Relaxed structures: Sc4PtZn2Ga

One point defect at a time was put into Sc4PtZn2Ga: Zn-on-Sc antisite (8-fold site); Sc-on-Zn antisite; Zn-on-Pt antisite. The perfect cell has 32 atoms. Its lattice was held, and the atoms relaxed.

Sc4PtZn2Ga (R-3m), relaxed in r2SCAN:
{"group": "R-3m", "cell": {"a": 4.689, "c": 22.927}, "sites": [["Ga", "3b", 0, 0, 0.5], ["Pt", "3a", 0, 0, 0], ["Sc", "6c", 0, 0, 0.123], ["Sc", "6c", 0, 0, 0.3732], ["Zn", "6c", 0, 0, 0.248]]}

Sc4PtZn2Ga (R-3m), relaxed in PBEsol:
{"group": "R-3m", "cell": {"a": 4.649, "c": 22.739}, "sites": [["Ga", "3b", 0, 0, 0.5], ["Pt", "3a", 0, 0, 0], ["Sc", "6c", 0, 0, 0.1232], ["Sc", "6c", 0, 0, 0.3734], ["Zn", "6c", 0, 0, 0.248]]}

A neutral Zn-on-Sc antisite (8-fold site) in Sc4PtZn2Ga (R-3m), 32-atom cell, relaxed in r2SCAN:
{"group": "R3m", "cell": {"a": 9.379, "c": 22.927}, "sites": [["Ga", "3a", 0, 0, 0.5003], ["Ga", "9b", 0.0155, 0.5077, 0.5003], ["Pt", "3a", 0, 0, 0.0075], ["Pt", "9b", 0.0088, 0.5044, 0.9977], ["Sc", "3a", 0, 0, 0.1252], ["Sc", "3a", 0, 0, 0.3738], ["Sc", "3a", 0, 0, 0.6285], ["Sc", "9b", 0.0005, 0.5003, 0.1225], ["Sc", "9b", 0.003, 0.5015, 0.8756], ["Sc", "9b", 0.0072, 0.5036, 0.3732], ["Sc", "9b", 0.0081, 0.504, 0.6247], ["Zn", "3a", 0, 0, 0.2533], ["Zn", "3a", 0, 0, 0.7639], ["Zn", "3a", 0, 0, 0.8857], ["Zn", "9b", 0.0046, 0.5023, 0.7484], ["Zn", "9b", 0.1688, 0.3376, 0.5783]]}

A neutral Zn-on-Sc antisite (8-fold site) in Sc4PtZn2Ga (R-3m), 32-atom cell, relaxed in PBEsol:
{"group": "R3m", "cell": {"a": 9.298, "c": 22.739}, "sites": [["Ga", "3a", 0, 0, 0.4999], ["Ga", "9b", 0.0134, 0.5067, 0.5003], ["Pt", "3a", 0, 0, 0.0069], ["Pt", "9b", 0.0077, 0.5038, 0.9981], ["Sc", "3a", 0, 0, 0.1254], ["Sc", "3a", 0, 0, 0.3739], ["Sc", "3a", 0, 0, 0.6282], ["Sc", "9b", 0.0023, 0.5012, 0.8756], ["Sc", "9b", 0.0059, 0.5029, 0.3733], ["Sc", "9b", 0.0081, 0.504, 0.6246], ["Sc", "9b", 0.1671, 0.3341, 0.4563], ["Zn", "3a", 0, 0, 0.2526], ["Zn", "3a", 0, 0, 0.7617], ["Zn", "3a", 0, 0, 0.8842], ["Zn", "9b", 0.0035, 0.5017, 0.749], ["Zn", "9b", 0.1687, 0.3375, 0.5786]]}

A neutral Sc-on-Zn antisite in Sc4PtZn2Ga (R-3m), 32-atom cell, relaxed in r2SCAN:
{"group": "R3m", "cell": {"a": 9.379, "c": 22.927}, "sites": [["Ga", "3a", 0, 0, 0.5038], ["Ga", "9b", 0.0202, 0.5101, 0.4952], ["Pt", "3a", 0, 0, 0.009], ["Pt", "9b", 0.1684, 0.3368, 0.3342], ["Sc", "3a", 0, 0, 0.1293], ["Sc", "3a", 0, 0, 0.3744], ["Sc", "3a", 0, 0, 0.6242], ["Sc", "3a", 0, 0, 0.7565], ["Sc", "3a", 0, 0, 0.8856], ["Sc", "9b", 0.0092, 0.5046, 0.8769], ["Sc", "9b", 0.0183, 0.5092, 0.123], ["Sc", "9b", 0.1675, 0.3351, 0.959], ["Sc", "9b", 0.1705, 0.341, 0.7033], ["Zn", "3a", 0, 0, 0.2541], ["Zn", "9b", 0.0063, 0.5032, 0.246], ["Zn", "9b", 0.0109, 0.5054, 0.7501]]}

A neutral Sc-on-Zn antisite in Sc4PtZn2Ga (R-3m), 32-atom cell, relaxed in PBEsol:
{"group": "R3m", "cell": {"a": 9.298, "c": 22.739}, "sites": [["Ga", "3a", 0, 0, 0.5035], ["Ga", "9b", 0.0187, 0.5093, 0.4956], ["Pt", "3a", 0, 0, 0.0081], ["Pt", "9b", 0.1678, 0.3356, 0.3336], ["Sc", "3a", 0, 0, 0.1292], ["Sc", "3a", 0, 0, 0.3746], ["Sc", "3a", 0, 0, 0.6245], ["Sc", "3a", 0, 0, 0.7565], ["Sc", "3a", 0, 0, 0.885], ["Sc", "9b", 0.0089, 0.5044, 0.8765], ["Sc", "9b", 0.0162, 0.5081, 0.123], ["Sc", "9b", 0.1673, 0.3346, 0.9589], ["Sc", "9b", 0.1699, 0.3398, 0.704], ["Zn", "3a", 0, 0, 0.2541], ["Zn", "9b", 0.0062, 0.5031, 0.2461], ["Zn", "9b", 0.0103, 0.5051, 0.7504]]}

A neutral Zn-on-Pt antisite in Sc4PtZn2Ga (R-3m), 32-atom cell, relaxed in r2SCAN:
{"group": "R-3m", "cell": {"a": 9.379, "c": 22.927}, "sites": [["Ga", "3b", 0, 0, 0.5], ["Ga", "9d", 0, 0.5, 0.5], ["Pt", "9e", 0, 0.5, 0], ["Sc", "6c", 0, 0, 0.1244], ["Sc", "6c", 0, 0, 0.3741], ["Sc", "18h", 0.0017, 0.5009, 0.1229], ["Sc", "18h", 0.0037, 0.5019, 0.3732], ["Zn", "3a", 0, 0, 0], ["Zn", "6c", 0, 0, 0.2487], ["Zn", "18h", 0.0055, 0.5028, 0.7508]]}

A neutral Zn-on-Pt antisite in Sc4PtZn2Ga (R-3m), 32-atom cell, relaxed in PBEsol:
{"group": "R-3m", "cell": {"a": 9.298, "c": 22.739}, "sites": [["Ga", "3b", 0, 0, 0.5], ["Ga", "9d", 0, 0.5, 0.5], ["Pt", "9e", 0, 0.5, 0], ["Sc", "6c", 0, 0, 0.1244], ["Sc", "6c", 0, 0, 0.3742], ["Sc", "18h", 0.0015, 0.5007, 0.1231], ["Sc", "18h", 0.0032, 0.5016, 0.3734], ["Zn", "3a", 0, 0, 0], ["Zn", "6c", 0, 0, 0.2486], ["Zn", "18h", 0.0052, 0.5026, 0.751]]}
